Relaxed structures: TiCu2Al

In TiCu2Al, every Al atom was replaced by Ga, In or Pt. Each began in the structure of TiCu2Al, and the atoms and the lattice relaxed within its symmetry.

TiCu2Ga (Fm-3m), relaxed in PBEsol (VASP):
{"group": "Fm-3m", "cell": {"a": 5.94}, "sites": [["Cu", "8c", 0.25, 0.25, 0.25], ["Ga", "4a", 0, 0, 0], ["Ti", "4b", 0, 0, 0.5]]}

TiCu2Ga (Fm-3m), relaxed in LDA (GPAW):
{"group": "Fm-3m", "cell": {"a": 5.882}, "sites": [["Cu", "8c", 0.25, 0.25, 0.25], ["Ga", "4a", 0, 0, 0], ["Ti", "4b", 0, 0, 0.5]]}

TiCu2Pt (Fm-3m), unstable to distortion according to a learned potential, relaxed in LDA (GPAW):
{"group": "Fm-3m", "cell": {"a": 5.908}, "sites": [["Cu", "8c", 0.25, 0.25, 0.25], ["Pt", "4a", 0, 0, 0], ["Ti", "4b", 0, 0, 0.5]]}

TiCu2In (Fm-3m), held on the lattice of TiCu2Al, relaxed in PBEsol (VASP):
{"group": "Fm-3m", "cell": {"a": 5.96}, "sites": [["Cu", "8c", 0.25, 0.25, 0.25], ["In", "4a", 0, 0, 0], ["Ti", "4b", 0, 0, 0.5]]}

TiCu2In (Fm-3m), held on the lattice of TiCu2Al, relaxed in LDA (GPAW):
{"group": "Fm-3m", "cell": {"a": 5.899}, "sites": [["Cu", "8c", 0.25, 0.25, 0.25], ["In", "4a", 0, 0, 0], ["Ti", "4b", 0, 0, 0.5]]}
